Relaxed structures: Sr2Pt4Zn3Al

The amount of Cu in Sr2Pt4Zn3Al was varied, by putting it in place of one Pt atom (site 2 of 3) in cells of 50, 20 and 10 atoms. In each cell the atoms and the lattice relaxed.

Sr2Pt4Zn3Al (P-4m2), relaxed in PBEsol (our DFT code):
{"group": "P-4m2", "cell": {"a": 4.211, "c": 10.706}, "sites": [["Al", "1d", 0, 0, 0.5], ["Pt", "1a", 0, 0, 0], ["Pt", "1b", 0.5, 0.5, 0], ["Pt", "2g", 0, 0.5, 0.6307], ["Sr", "2g", 0, 0.5, 0.241], ["Zn", "1c", 0.5, 0.5, 0.5], ["Zn", "2g", 0, 0.5, 0.8675]]}

Sr2Pt4Zn3Al (P-4m2), relaxed in LDA (Quantum ESPRESSO):
{"group": "P-4m2", "cell": {"a": 4.157, "c": 10.613}, "sites": [["Al", "1d", 0, 0, 0.5], ["Pt", "1a", 0, 0, 0], ["Pt", "1b", 0.5, 0.5, 0], ["Pt", "2g", 0, 0.5, 0.6312], ["Sr", "2g", 0, 0.5, 0.2409], ["Zn", "1c", 0.5, 0.5, 0.5], ["Zn", "2g", 0, 0.5, 0.867]]}

Sr2Pt4Zn3Al (P-4m2), relaxed in revTPSS (VASP):
{"group": "P-4m2", "cell": {"a": 4.21, "c": 10.719}, "sites": [["Al", "1d", 0, 0, 0.5], ["Pt", "1a", 0, 0, 0], ["Pt", "1b", 0.5, 0.5, 0], ["Pt", "2g", 0, 0.5, 0.6308], ["Sr", "2g", 0, 0.5, 0.2415], ["Zn", "1c", 0.5, 0.5, 0.5], ["Zn", "2g", 0, 0.5, 0.8675]]}

Sr2Pt4Zn3Al (P-4m2), relaxed in HSE06 (our DFT code):
{"group": "P-4m2", "cell": {"a": 4.274, "c": 10.736}, "sites": [["Al", "1d", 0, 0, 0.5], ["Pt", "1a", 0, 0, 0], ["Pt", "1b", 0.5, 0.5, 0], ["Pt", "2g", 0, 0.5, 0.6288], ["Sr", "2g", 0, 0.5, 0.241], ["Zn", "1c", 0.5, 0.5, 0.5], ["Zn", "2g", 0, 0.5, 0.8688]]}

Cu substituting for Pt (site 2 of 3) in Sr2Pt4Zn3Al (P-4m2), 5% Cu, relaxed in r2SCAN (our DFT code):
{"group": "P-4", "cell": {"a": 9.547, "c": 10.629}, "sites": [["Al", "1d", 0.5, 0.5, 0.5], ["Al", "4h", 0.1003, 0.3003, 0.5002], ["Cu", "1a", 0, 0, 0], ["Pt", "1c", 0.5, 0.5, 0], ["Pt", "2g", 0, 0.5, 0.3712], ["Pt", "4h", 0.0976, 0.2974, 0.0001], ["Pt", "4h", 0.0997, 0.8008, 0.6293], ["Pt", "4h", 0.1989, 0.6046, 0.9996], ["Pt", "4h", 0.3001, 0.4007, 0.6296], ["Sr", "2g", 0, 0.5, 0.76], ["Sr", "4h", 0.1017, 0.7972, 0.2429], ["Sr", "4h", 0.2995, 0.4005, 0.2394], ["Zn", "1b", 0, 0, 0.5], ["Zn", "2g", 0, 0.5, 0.1296], ["Zn", "4h", 0.0983, 0.8047, 0.8694], ["Zn", "4h", 0.2003, 0.6007, 0.5007], ["Zn", "4h", 0.2985, 0.4015, 0.8711]]}

Cu substituting for Pt (site 2 of 3) in Sr2Pt4Zn3Al (P-4m2), 5% Cu, relaxed in PBEsol (our DFT code):
{"group": "P-4", "cell": {"a": 9.423, "c": 10.679}, "sites": [["Al", "1d", 0.5, 0.5, 0.5], ["Al", "4h", 0.1002, 0.3, 0.5003], ["Cu", "1a", 0, 0, 0], ["Pt", "1c", 0.5, 0.5, 0], ["Pt", "2g", 0, 0.5, 0.3698], ["Pt", "4h", 0.0984, 0.2983, 0.0001], ["Pt", "4h", 0.0997, 0.801, 0.6314], ["Pt", "4h", 0.1989, 0.6037, 0.9997], ["Pt", "4h", 0.3002, 0.4004, 0.6311], ["Sr", "2g", 0, 0.5, 0.76], ["Sr", "4h", 0.1015, 0.7974, 0.2425], ["Sr", "4h", 0.2995, 0.4002, 0.2396], ["Zn", "1b", 0, 0, 0.5], ["Zn", "2g", 0, 0.5, 0.1318], ["Zn", "4h", 0.0981, 0.8046, 0.8688], ["Zn", "4h", 0.2001, 0.6007, 0.5009], ["Zn", "4h", 0.2991, 0.4012, 0.8691]]}

Cu substituting for Pt (site 2 of 3) in Sr2Pt4Zn3Al (P-4m2), 5% Cu, relaxed in HSE06 (our DFT code):
{"group": "P-4", "cell": {"a": 9.592, "c": 10.674}, "sites": [["Al", "1d", 0.5, 0.5, 0.5], ["Al", "4h", 0.1007, 0.3005, 0.5002], ["Cu", "1a", 0, 0, 0], ["Pt", "1c", 0.5, 0.5, 0], ["Pt", "2g", 0, 0.5, 0.3721], ["Pt", "4h", 0.0971, 0.2976, 0.0001], ["Pt", "4h", 0.0997, 0.8007, 0.6282], ["Pt", "4h", 0.1987, 0.6051, 0], ["Pt", "4h", 0.3003, 0.4007, 0.6292], ["Sr", "2g", 0, 0.5, 0.7597], ["Sr", "4h", 0.102, 0.7968, 0.2437], ["Sr", "4h", 0.2998, 0.401, 0.2393], ["Zn", "1b", 0, 0, 0.5], ["Zn", "2g", 0, 0.5, 0.1299], ["Zn", "4h", 0.0994, 0.8033, 0.8684], ["Zn", "4h", 0.2006, 0.6005, 0.5008], ["Zn", "4h", 0.2981, 0.4016, 0.8716]]}

Cu substituting for Pt (site 2 of 3) in Sr2Pt4Zn3Al (P-4m2), 12.5% Cu, relaxed in r2SCAN (our DFT code):
{"group": "I-42m", "cell": {"a": 6.04, "c": 21.214}, "sites": [["Al", "4d", 0, 0.5, 0.25], ["Cu", "2a", 0, 0, 0], ["Pt", "2b", 0, 0, 0.5], ["Pt", "4c", 0, 0.5, 0], ["Pt", "8i", 0.2484, 0.2484, 0.185], ["Sr", "8i", 0.2464, 0.2464, 0.379], ["Zn", "4e", 0, 0, 0.2507], ["Zn", "8i", 0.2449, 0.2449, 0.0641]]}

Cu substituting for Pt (site 2 of 3) in Sr2Pt4Zn3Al (P-4m2), 12.5% Cu, relaxed in PBEsol (our DFT code):
{"group": "I-42m", "cell": {"a": 5.955, "c": 21.358}, "sites": [["Al", "4d", 0, 0.5, 0.25], ["Cu", "2a", 0, 0, 0], ["Pt", "2b", 0, 0, 0.5], ["Pt", "4c", 0, 0.5, 0], ["Pt", "8i", 0.2478, 0.2478, 0.184], ["Sr", "8i", 0.2462, 0.2462, 0.3789], ["Zn", "4e", 0, 0, 0.251], ["Zn", "8i", 0.2448, 0.2448, 0.0649]]}

Cu substituting for Pt (site 2 of 3) in Sr2Pt4Zn3Al (P-4m2), 12.5% Cu, relaxed in HSE06 (our DFT code):
{"group": "I-42m", "cell": {"a": 6.075, "c": 21.308}, "sites": [["Al", "4d", 0, 0.5, 0.25], ["Cu", "2a", 0, 0, 0], ["Pt", "2b", 0, 0, 0.5], ["Pt", "4c", 0, 0.5, 0], ["Pt", "8i", 0.2483, 0.2483, 0.1855], ["Sr", "8i", 0.2467, 0.2467, 0.3786], ["Zn", "4e", 0, 0, 0.2508], ["Zn", "8i", 0.2476, 0.2476, 0.0644]]}

Cu substituting for Pt (site 2 of 3) in Sr2Pt4Zn3Al (P-4m2), 25% Cu, relaxed in r2SCAN (our DFT code):
10
Lattice="4.3033 0 0 0 4.3033 0 0 0 10.4474" pbc="T T T"
Pt 0 0 0
Cu 2.152 2.152 0
Zn 2.152 0 1.296
Sr 0 2.152 2.53
Pt 2.152 0 3.864
Al 0 0 5.224
Zn 2.152 2.152 5.224
Pt 0 2.152 6.583
Sr 2.152 0 7.917
Zn 0 2.152 9.152

Cu substituting for Pt (site 2 of 3) in Sr2Pt4Zn3Al (P-4m2), 25% Cu, relaxed in PBEsol (our DFT code):
10
Lattice="4.2586 0 0 0 4.2586 0 0 0 10.4522" pbc="T T T"
Pt 0 0 0
Cu 2.129 2.129 0
Zn 2.129 0 1.309
Sr 0 2.129 2.531
Pt 2.129 0 3.852
Al 0 0 5.226
Zn 2.129 2.129 5.226
Pt 0 2.129 6.6
Sr 2.129 0 7.921
Zn 0 2.129 9.143

Cu substituting for Pt (site 2 of 3) in Sr2Pt4Zn3Al (P-4m2), 25% Cu, relaxed in LDA (Quantum ESPRESSO):
10
Lattice="4.1988 0 0 0 4.1988 0 0 0 10.3606" pbc="T T T"
Pt 0 0 0
Cu 2.099 2.099 0
Zn 2.099 0 1.298
Sr 0 2.099 2.504
Pt 2.099 0 3.809
Al 0 0 5.18
Zn 2.099 2.099 5.18
Pt 0 2.099 6.552
Sr 2.099 0 7.856
Zn 0 2.099 9.062

Cu substituting for Pt (site 2 of 3) in Sr2Pt4Zn3Al (P-4m2), 25% Cu, relaxed in revTPSS (VASP):
10
Lattice="4.2587 0 0 0 4.2587 0 0 0 10.4586" pbc="T T T"
Pt 0 0 0
Cu 2.129 2.129 0
Zn 2.129 0 1.312
Sr 0 2.129 2.537
Pt 2.129 0 3.855
Al 0 0 5.229
Zn 2.129 2.129 5.229
Pt 0 2.129 6.603
Sr 2.129 0 7.921
Zn 0 2.129 9.146

Cu substituting for Pt (site 2 of 3) in Sr2Pt4Zn3Al (P-4m2), 25% Cu, relaxed in HSE06 (our DFT code):
10
Lattice="4.3475 0 0 0 4.3475 0 0 0 10.4461" pbc="T T T"
Pt 0 0 0
Cu 2.174 2.174 0
Zn 2.174 0 1.304
Sr 0 2.174 2.543
Pt 2.174 0 3.883
Al 0 0 5.223
Zn 2.174 2.174 5.223
Pt 0 2.174 6.563
Sr 2.174 0 7.904
Zn 0 2.174 9.142
